Tetragonal LaNiGa from first principles

This crystal was derived from LaNiAl (P4/nmm) by replacing Al by Ga.

Our DFT code relaxed the cell in PBEsol, with our DFT code's soft PAW datasets, plane waves to 420 eV, Gaussian smearing of 0.1 eV.

Computing times, on virtual CPUs of a shared AMD EPYC server
Method | k-points | One run
PBEsol (our DFT code) | 9×9×6 | 34 s on 1 CPU
HSE06 (our DFT code) | 7×7×5 | 48 s on 4 CPUs
HISS (our DFT code) | 7×7×5 | 51 s on 4 CPUs
One run is the wall time to compute the 6-atom cell from scratch, at fixed geometry with those k-points, plus any analysis of its bands, orbitals and charges, which differs between methods.

The properties listed below are for a state with no moment on Ni. The plasma energy is the unscreened one, from the bands' slopes on the Fermi surface, which was sampled on a fine grid of its own, and not on the k-mesh. It is not the plasmon's energy, which is shifted by transitions between bands. Among metals that have been measured, Drude fits to optical data mostly come within 10% of such values for simple and noble metals. They are up to about 40% lower for transition metals and their compounds, and lower still for strongly correlated ones. The mean over directions is a root mean square. The product ρλ of resistivity and mean free path follows from the Fermi surface alone, which was sampled on a fine grid of its own, and not on the k-mesh. It assumes one mean free path λ for all electrons, and gives neither ρ nor λ by itself. The smaller it is, the less resistivity a thin film's or wire's surfaces add. As a guide to real films it is rough: among metals that have been measured, fits to resistivity against thickness match it for some, and are larger for most, at times tenfold. The mean over directions is a harmonic one.

Tetragonal, P4/nmm (No. 129, origin choice 1), with a = 4.288 Å, c = 6.241 Å
Ga 2a (0, 0, 0)
Ni 2c (0, 1/2, 0.189)
La 2c (1/2, 0, 0.365)

At 0 K, PBEsol finds almost no stiffness against one strain.

Property | PBEsol
Formation energy (eV/atom) | −0.474
Volume per atom (Å³) | 19.13
Drude plasma energy (mean over directions), in eV | 3.49
Resistivity times mean free path, ρλ (mean over directions), in 10⁻¹⁶ Ω m² | 17.5

It has no band gap in PBEsol, and the states at the Fermi level are mainly La d and Ni d. It has none in HSE06 or HISS either. MS2 in the program GPAW has no result, as it didn't converge within the allowed steps. The machine-learned potential SevenNet-0 has no result, as it relaxes the parent to another structure.